Relaxed structures: Mo2Pt3Pd

Biaxial strain was applied to Mo2Pt3Pd in the (001) plane. Positive strain is tensile. Indices refer to the conventional cell of the ordered crystal (Pmm2). The atoms and the rest of the lattice relaxed, so that the only stress is the imposed one.

Mo2Pt3Pd (Pmm2), -1% biaxial strain in the (001) plane, relaxed in PBEsol (Quantum ESPRESSO):
{"group": "Pmm2", "cell": {"a": 2.713, "b": 3.885, "c": 8.29}, "sites": [["Mo", "1a", 0, 0, 0.9989], ["Mo", "1d", 0.5, 0.5, 0.4998], ["Pd", "1d", 0.5, 0.5, 0.165], ["Pt", "1a", 0, 0, 0.3343], ["Pt", "1a", 0, 0, 0.6625], ["Pt", "1d", 0.5, 0.5, 0.8394]]}

Mo2Pt3Pd (Pmm2), +1% biaxial strain in the (001) plane, relaxed in PBEsol (Quantum ESPRESSO):
{"group": "Pmm2", "cell": {"a": 2.768, "b": 3.963, "c": 8.18}, "sites": [["Mo", "1a", 0, 0, 0.9987], ["Mo", "1d", 0.5, 0.5, 0.5001], ["Pd", "1d", 0.5, 0.5, 0.1659], ["Pt", "1a", 0, 0, 0.3334], ["Pt", "1a", 0, 0, 0.6632], ["Pt", "1d", 0.5, 0.5, 0.8387]]}

Mo2Pt3Pd (Pmm2), +2% biaxial strain in the (001) plane, relaxed in PBEsol (Quantum ESPRESSO):
{"group": "Pmm2", "cell": {"a": 2.795, "b": 4.003, "c": 8.133}, "sites": [["Mo", "1a", 0, 0, 0.9986], ["Mo", "1d", 0.5, 0.5, 0.5002], ["Pd", "1d", 0.5, 0.5, 0.1665], ["Pt", "1a", 0, 0, 0.3329], ["Pt", "1a", 0, 0, 0.6636], ["Pt", "1d", 0.5, 0.5, 0.8383]]}

Mo2Pt3Pd (Pmm2), +2% biaxial strain in the (001) plane, other dimensions held, relaxed in PBEsol (Quantum ESPRESSO):
{"group": "Pmm2", "cell": {"a": 2.795, "b": 4.003, "c": 8.233}, "sites": [["Mo", "1a", 0, 0, 0.9982], ["Mo", "1d", 0.5, 0.5, 0.5002], ["Pd", "1d", 0.5, 0.5, 0.166], ["Pt", "1a", 0, 0, 0.3336], ["Pt", "1a", 0, 0, 0.6631], ["Pt", "1d", 0.5, 0.5, 0.8389]]}
